Relaxed structures: SnO2

In SnO2, every Sn atom was replaced by Ti or Ge. Each began in the structure of SnO2, and the atoms and the lattice relaxed within its symmetry.

SnO2 (P3121), relaxed in LDA (SIESTA):
{"group": "P3_121", "cell": {"a": 4.918, "c": 6.016}, "sites": [["O", "6c", 0.0152, 0.6599, 0.9288], ["Sn", "3a", 0, 0.4048, "2/3"]]}

GeO2 (P3121), relaxed in LDA (SIESTA):
{"group": "P3_121", "cell": {"a": 4.778, "c": 5.64}, "sites": [["Ge", "3a", 0, 0.4399, "2/3"], ["O", "6c", 0.056, 0.678, 0.4114]]}

TiO2 (P3121), held on the lattice of SnO2, relaxed in PBE (VASP):
{"group": "P3_121", "cell": {"a": 5.465, "c": 6.381}, "sites": [["O", "6c", 0.1472, 0.7309, 0.4574], ["Ti", "3a", 0, 0.4692, "2/3"]]}

TiO2 (P3121), held on the lattice of SnO2, relaxed in LDA (SIESTA):
{"group": "P3_121", "cell": {"a": 4.922, "c": 6.001}, "sites": [["O", "6c", 0.0696, 0.6786, 0.4194], ["Ti", "3a", 0, 0.4412, "2/3"]]}
